Relaxed structures: CaPt4Au8

One point defect at a time was put into CaPt4Au8: Au-on-Pt antisite; Au vacancy (next to 5 Au, 1 Ca and 4 Pt); Au interstitial. The perfect cell has 26 atoms. Its lattice was held, and the atoms relaxed.

CaPt4Au8 (C2/m), relaxed in r2SCAN:
{"group": "C2/m", "cell": {"a": 10.808, "b": 9.234, "c": 5.616, "beta": 121.3}, "sites": [["Au", "4g", 0, 0.33, 0], ["Au", "4h", 0, 0.2215, 0.5], ["Au", "4i", 0.1702, 0.5, 0.6704], ["Au", "4i", 0.222, 0, 0.722], ["Ca", "2a", 0, 0, 0], ["Pt", "4e", 0.25, 0.25, 0], ["Pt", "4f", 0.25, 0.25, 0.5]]}

CaPt4Au8 (C2/m), relaxed in PBEsol:
{"group": "C2/m", "cell": {"a": 10.714, "b": 9.177, "c": 5.528, "beta": 121.07}, "sites": [["Au", "4g", 0, 0.3362, 0], ["Au", "4h", 0, 0.2206, 0.5], ["Au", "4i", 0.1639, 0.5, 0.6641], ["Au", "4i", 0.2203, 0, 0.7203], ["Ca", "2a", 0, 0, 0], ["Pt", "4e", 0.25, 0.25, 0], ["Pt", "4f", 0.25, 0.25, 0.5]]}

A neutral Au-on-Pt antisite in CaPt4Au8 (C2/m), 26-atom cell, relaxed in r2SCAN:
26
Lattice="-4.6171 4.6171 -2.8078 -4.6171 -4.6171 -2.8078 -4.6171 4.6171 8.4233" pbc="T T T"
Au -7.195 -0.003 -2.785
Au -9.226 2.039 -2.774
Au -4.61 1.521 -2.74
Pt -6.884 -2.31 -1.405
Au -2.309 -2.309 -1.404
Pt -6.922 2.309 -1.375
Pt -2.309 2.309 -1.404
Au -6.168 -0.002 0.005
Ca 0 0 0
Au -4.603 2.605 0.019
Au -9.245 3.059 0.017
Au -6.637 4.621 0.009
Au -3.09 0.017 0.055
Pt -6.926 2.309 1.404
Au -7.214 -0.004 2.799
Au -4.606 1.558 2.791
Au -9.249 2.012 2.789
Au -10.762 4.6 2.753
Au -7.683 4.619 2.802
Ca -4.617 4.617 2.808
Pt -6.93 2.308 4.183
Pt -2.309 2.309 4.212
Pt -6.968 6.927 4.213
Au -9.241 3.096 5.548
Au -4.625 2.578 5.581
Au -6.656 4.62 5.593

A neutral Au-on-Pt antisite in CaPt4Au8 (C2/m), 26-atom cell, relaxed in PBEsol:
26
Lattice="-4.5886 4.5886 -2.7642 -4.5886 -4.5886 -2.7642 -4.5886 4.5886 8.2926" pbc="T T T"
Au -7.162 -0.003 -2.746
Au -4.582 1.469 -2.703
Au -9.172 2.02 -2.737
Pt -6.848 -2.295 -1.384
Au -2.294 -2.294 -1.382
Pt -6.881 2.295 -1.356
Pt -2.294 2.294 -1.382
Au -6.084 -0.001 0.004
Au -3.12 0.016 0.048
Ca 0 0 0
Au -4.577 2.593 0.016
Au -9.187 3.092 0.016
Au -6.59 4.592 0.008
Pt -6.883 2.294 1.382
Au -4.579 1.496 2.749
Au -9.189 1.995 2.748
Au -10.645 4.572 2.716
Au -7.176 -0.004 2.757
Au -7.682 4.589 2.76
Ca -4.589 4.589 2.764
Pt -6.885 2.293 4.12
Pt -2.294 2.294 4.146
Pt -6.918 6.884 4.149
Au -4.594 2.569 5.501
Au -9.184 3.12 5.467
Au -6.604 4.591 5.51

A neutral Au vacancy (next to 5 Au, 1 Ca and 4 Pt) in CaPt4Au8 (C2/m), 26-atom cell, relaxed in r2SCAN:
25
Lattice="-4.6171 4.6171 -2.8078 -4.6171 -4.6171 -2.8078 -4.6171 4.6171 8.4233" pbc="T T T"
Au -7.164 0 -2.844
Au -9.251 2.113 -2.799
Pt -6.941 -2.281 -1.398
Pt -6.941 2.281 -1.398
Au -6.324 0 0.019
Au -2.638 0 0.021
Au -4.634 2.504 0.009
Au -9.261 3.005 0.044
Au -6.777 4.617 0.004
Pt -6.94 2.303 1.426
Pt -6.94 6.931 1.426
Au -9.286 2.071 2.805
Ca -13.305 4.617 2.799
Au -7.774 4.617 2.759
Ca -4.73 4.617 2.776
Au -7.103 0 2.866
Au -4.644 1.612 2.852
Pt -6.975 2.318 4.223
Pt -6.975 6.916 4.223
Au -4.669 2.546 5.612
Au -9.29 3.01 5.577
Au -6.742 4.617 5.616
Au -9.29 6.225 5.577
Pt -6.979 2.28 6.98
Pt -6.979 6.954 6.98

A neutral Au vacancy (next to 5 Au, 1 Ca and 4 Pt) in CaPt4Au8 (C2/m), 26-atom cell, relaxed in PBEsol:
25
Lattice="-4.5886 4.5886 -2.7642 -4.5886 -4.5886 -2.7642 -4.5886 4.5886 8.2926" pbc="T T T"
Au -7.135 0 -2.801
Au -9.189 2.052 -2.76
Pt -6.894 -2.271 -1.381
Pt -6.894 2.271 -1.381
Au -6.122 0 0.008
Au -2.903 0 0.026
Au -4.601 2.536 0.005
Au -9.197 3.055 0.036
Au -6.673 4.589 0.003
Pt -6.896 -2.279 1.395
Pt -6.896 2.279 1.395
Au -7.721 4.589 2.717
Au -7.085 0 2.818
Au -4.608 1.534 2.8
Au -9.219 2.047 2.763
Ca -13.374 4.589 2.757
Ca -4.622 4.589 2.773
Pt -6.921 2.302 4.156
Pt -6.921 6.875 4.156
Au -4.63 2.541 5.527
Au -9.219 3.065 5.493
Au -6.66 4.589 5.531
Au -9.219 6.113 5.493
Pt -6.925 2.276 6.878
Pt -6.925 6.902 6.878

A neutral Au interstitial in CaPt4Au8 (C2/m), 26-atom cell, relaxed in r2SCAN (doubtful: the result may have an error that comes from the set-up or the analysis):
27
Lattice="-4.6171 4.6171 -2.8078 -4.6171 -4.6171 -2.8078 -4.6171 4.6171 8.4233" pbc="T T T"
Au -7.204 -0.097 -2.944
Au -9.233 1.928 -2.793
Pt -6.856 -2.349 -1.482
Pt -6.856 2.155 -1.482
Au -4.644 -0.097 -1.383
Au -9.218 2.958 -0.11
Au -6.697 4.52 -0.068
Au -2.461 -0.097 0.041
Au -4.616 2.495 0.015
Au -6.809 -0.097 0.092
Pt -6.952 2.27 1.344
Pt -6.952 6.77 1.344
Au -9.284 1.786 2.588
Ca -4.998 4.52 2.61
Au -4.6 1.465 2.698
Au -10.68 4.52 2.697
Au -7.885 4.52 2.736
Au -7.154 -0.097 2.779
Ca -13.518 4.52 2.892
Pt -6.933 2.216 4.054
Pt -6.933 6.824 4.054
Au -9.357 2.701 5.142
Au -9.357 6.339 5.142
Au -4.667 2.637 5.396
Au -6.747 4.52 5.47
Pt -7.118 2.22 6.817
Pt -7.118 6.819 6.817

A neutral Au interstitial in CaPt4Au8 (C2/m), 26-atom cell, relaxed in PBEsol (doubtful: the result may have an error that comes from the set-up or the analysis):
27
Lattice="-4.5886 4.5886 -2.7642 -4.5886 -4.5886 -2.7642 -4.5886 4.5886 8.2926" pbc="T T T"
Au -7.173 -0.097 -2.895
Au -9.174 1.922 -2.741
Pt -6.804 -2.34 -1.467
Pt -6.804 2.147 -1.467
Au -4.642 -0.097 -1.301
Au -9.152 2.981 -0.092
Au -6.635 4.492 -0.072
Au -2.419 -0.097 0.02
Au -4.586 2.473 0.023
Au -6.839 -0.097 0.072
Pt -6.912 2.254 1.323
Pt -6.912 6.73 1.323
Au -9.218 1.695 2.558
Ca -5.009 4.492 2.578
Au -7.049 -0.097 2.739
Au -4.563 1.414 2.672
Au -10.606 4.492 2.684
Au -7.868 4.492 2.675
Ca -13.425 4.492 2.77
Pt -6.874 2.202 3.995
Pt -6.874 6.782 3.995
Au -9.284 2.751 5.041
Au -9.284 6.233 5.041
Au -4.63 2.7 5.322
Au -6.77 4.492 5.386
Pt -7.067 2.204 6.719
Pt -7.067 6.78 6.719
